Relaxed structures: Pt2Al3

In Pt2Al3, one Pt atom in 18 was replaced by As or Pb. All runs used one cell of 45 atoms, in which the atoms and the lattice relaxed.

As substituting for Pt in Pt2Al3 (P-3m1), 1 in 18, relaxed in r2SCAN (our DFT code):
{"group": "R3m", "cell": {"a": 12.625, "c": 15.75}, "sites": [["Al", "3a", 0, 0, 0.1219], ["Al", "3a", 0, 0, 0.4394], ["Al", "3a", 0, 0, 0.7683], ["Al", "9b", 0.1077, 0.2155, 0.8804], ["Al", "9b", 0.1095, 0.5548, 0.8915], ["Al", "9b", 0.1108, 0.2216, 0.5551], ["Al", "9b", 0.2173, 0.4345, 0.6756], ["Al", "9b", 0.2216, 0.4432, 0.0064], ["Al", "9b", 0.2219, 0.4438, 0.3365], ["Al", "18c", 0.003, 0.3334, 0.1037], ["As", "3a", 0, 0, 0.9723], ["Pt", "3a", 0, 0, 0.2825], ["Pt", "3a", 0, 0, 0.6086], ["Pt", "9b", 0.2193, 0.4387, 0.4936], ["Pt", "9b", 0.2212, 0.4425, 0.8351], ["Pt", "9b", 0.2215, 0.443, 0.1662], ["Pt", "18c", 0.0002, 0.3288, 0.9438]]}

As substituting for Pt in Pt2Al3 (P-3m1), 1 in 18, relaxed in PBEsol (our DFT code):
{"group": "R3m", "cell": {"a": 12.613, "c": 15.707}, "sites": [["Al", "3a", 0, 0, 0.1202], ["Al", "3a", 0, 0, 0.4392], ["Al", "3a", 0, 0, 0.7691], ["Al", "9b", 0.1082, 0.2163, 0.8802], ["Al", "9b", 0.1097, 0.5549, 0.8916], ["Al", "9b", 0.1106, 0.2212, 0.5553], ["Al", "9b", 0.2171, 0.4342, 0.6756], ["Al", "9b", 0.2217, 0.4434, 0.0066], ["Al", "9b", 0.2219, 0.4438, 0.3371], ["Al", "18c", 0.0032, 0.3337, 0.1036], ["As", "3a", 0, 0, 0.969], ["Pt", "3a", 0, 0, 0.2816], ["Pt", "3a", 0, 0, 0.6087], ["Pt", "9b", 0.2192, 0.4385, 0.4949], ["Pt", "9b", 0.2214, 0.4428, 0.8354], ["Pt", "9b", 0.2216, 0.4432, 0.1669], ["Pt", "18c", 0.0003, 0.3292, 0.9433]]}

As substituting for Pt in Pt2Al3 (P-3m1), 1 in 18, relaxed in vdW-DF3-opt1 (Quantum ESPRESSO):
{"group": "R3m", "cell": {"a": 12.608, "c": 15.821}, "sites": [["Al", "3a", 0, 0, 0.1225], ["Al", "3a", 0, 0, 0.4396], ["Al", "3a", 0, 0, 0.7685], ["Al", "9b", 0.107, 0.214, 0.8806], ["Al", "9b", 0.1096, 0.5548, 0.8918], ["Al", "9b", 0.111, 0.222, 0.5548], ["Al", "9b", 0.2173, 0.4346, 0.676], ["Al", "9b", 0.2216, 0.4431, 0.0066], ["Al", "9b", 0.2217, 0.4435, 0.3362], ["Al", "18c", 0.003, 0.3335, 0.1035], ["As", "3a", 0, 0, 0.973], ["Pt", "3a", 0, 0, 0.2832], ["Pt", "3a", 0, 0, 0.6092], ["Pt", "9b", 0.219, 0.4379, 0.4925], ["Pt", "9b", 0.2209, 0.4418, 0.835], ["Pt", "9b", 0.2215, 0.443, 0.166], ["Pt", "18c", 0.0005, 0.3286, 0.9442]]}

As substituting for Pt in Pt2Al3 (P-3m1), 1 in 18, relaxed in HSE06 (our DFT code):
{"group": "R3m", "cell": {"a": 12.634, "c": 15.688}, "sites": [["Al", "3a", 0, 0, 0.12], ["Al", "3a", 0, 0, 0.4387], ["Al", "3a", 0, 0, 0.7678], ["Al", "9b", 0.1086, 0.2172, 0.8797], ["Al", "9b", 0.1094, 0.5547, 0.8917], ["Al", "9b", 0.1106, 0.2211, 0.5558], ["Al", "9b", 0.217, 0.434, 0.676], ["Al", "9b", 0.2217, 0.4435, 0.0067], ["Al", "9b", 0.2221, 0.4441, 0.3372], ["Al", "18c", 0.0034, 0.3334, 0.1036], ["As", "3a", 0, 0, 0.9691], ["Pt", "3a", 0, 0, 0.281], ["Pt", "3a", 0, 0, 0.6074], ["Pt", "9b", 0.2195, 0.4389, 0.4953], ["Pt", "9b", 0.2215, 0.443, 0.1671], ["Pt", "9b", 0.2217, 0.4434, 0.8361], ["Pt", "18c", 0.0045, 0.3376, 0.6096]]}

Pb substituting for Pt in Pt2Al3 (P-3m1), 1 in 18, relaxed in r2SCAN (our DFT code):
{"group": "R3m", "cell": {"a": 12.767, "c": 15.579}, "sites": [["Al", "3a", 0, 0, 0.2347], ["Al", "3a", 0, 0, 0.5607], ["Al", "3a", 0, 0, 0.88], ["Al", "9b", 0.0786, 0.5393, 0.6559], ["Al", "9b", 0.111, 0.5555, 0.9935], ["Al", "9b", 0.111, 0.5555, 0.3274], ["Al", "9b", 0.2164, 0.4329, 0.7936], ["Al", "9b", 0.2201, 0.1101, 0.4468], ["Al", "9b", 0.2216, 0.4433, 0.4426], ["Al", "18c", 0.0013, 0.3278, 0.5607], ["Pb", "3a", 0, 0, 0.0493], ["Pt", "3a", 0, 0, 0.3907], ["Pt", "3a", 0, 0, 0.7184], ["Pt", "9b", 0.109, 0.218, 0.1637], ["Pt", "9b", 0.1092, 0.2184, 0.8335], ["Pt", "9b", 0.1108, 0.2216, 0.4999], ["Pt", "18c", 0.0003, 0.3343, 0.0552]]}

Pb substituting for Pt in Pt2Al3 (P-3m1), 1 in 18, relaxed in PBEsol (our DFT code):
{"group": "R3m", "cell": {"a": 12.745, "c": 15.563}, "sites": [["Al", "3a", 0, 0, 0.2274], ["Al", "3a", 0, 0, 0.547], ["Al", "3a", 0, 0, 0.9013], ["Al", "9b", 0.0788, 0.5394, 0.3224], ["Al", "9b", 0.111, 0.5555, 0.66], ["Al", "9b", 0.111, 0.5555, 0.9938], ["Al", "9b", 0.2167, 0.4334, 0.4604], ["Al", "9b", 0.2203, 0.1101, 0.1135], ["Al", "9b", 0.2217, 0.4433, 0.1091], ["Al", "18c", 0.0012, 0.3276, 0.2277], ["Pb", "3a", 0, 0, 0.716], ["Pt", "3a", 0, 0, 0.0578], ["Pt", "3a", 0, 0, 0.3854], ["Pt", "9b", 0.1091, 0.2182, 0.4995], ["Pt", "9b", 0.1093, 0.2187, 0.83], ["Pt", "9b", 0.1108, 0.2216, 0.1659], ["Pt", "18c", 0.0001, 0.334, 0.7225]]}

Pb substituting for Pt in Pt2Al3 (P-3m1), 1 in 18, relaxed in vdW-DF3-opt1 (Quantum ESPRESSO):
{"group": "R3m", "cell": {"a": 12.757, "c": 15.626}, "sites": [["Al", "3a", 0, 0, 0.1204], ["Al", "3a", 0, 0, 0.4395], ["Al", "3a", 0, 0, 0.7655], ["Al", "9b", 0.1001, 0.5501, 0.5401], ["Al", "9b", 0.11, 0.555, 0.8907], ["Al", "9b", 0.1102, 0.2203, 0.5529], ["Al", "9b", 0.206, 0.412, 0.6773], ["Al", "9b", 0.2221, 0.4442, 0.006], ["Al", "9b", 0.2222, 0.4444, 0.3398], ["Al", "18c", 0.0067, 0.339, 0.1059], ["Pb", "3a", 0, 0, 0.9517], ["Pt", "3a", 0, 0, 0.2822], ["Pt", "3a", 0, 0, 0.6096], ["Pt", "9b", 0.2184, 0.1092, 0.1662], ["Pt", "9b", 0.2186, 0.1093, 0.8356], ["Pt", "9b", 0.2216, 0.1108, 0.4999], ["Pt", "18c", 0.0009, 0.3334, 0.2784]]}

Pb substituting for Pt in Pt2Al3 (P-3m1), 1 in 18, relaxed in HSE06 (our DFT code):
{"group": "R3m", "cell": {"a": 12.77, "c": 15.53}, "sites": [["Al", "3a", 0, 0, 0.2355], ["Al", "3a", 0, 0, 0.5613], ["Al", "3a", 0, 0, 0.8812], ["Al", "9b", 0.0782, 0.5391, 0.6553], ["Al", "9b", 0.111, 0.2219, 0.6604], ["Al", "9b", 0.111, 0.5555, 0.9929], ["Al", "9b", 0.2163, 0.4326, 0.7946], ["Al", "9b", 0.2201, 0.11, 0.4467], ["Al", "9b", 0.2216, 0.4431, 0.4424], ["Al", "18c", 0.0014, 0.3272, 0.5611], ["Pb", "3a", 0, 0, 0.0507], ["Pt", "3a", 0, 0, 0.3918], ["Pt", "3a", 0, 0, 0.7196], ["Pt", "9b", 0.1087, 0.2174, 0.1621], ["Pt", "9b", 0.109, 0.218, 0.8321], ["Pt", "9b", 0.1108, 0.2215, 0.499], ["Pt", "18c", 0.0005, 0.3327, 0.3895]]}
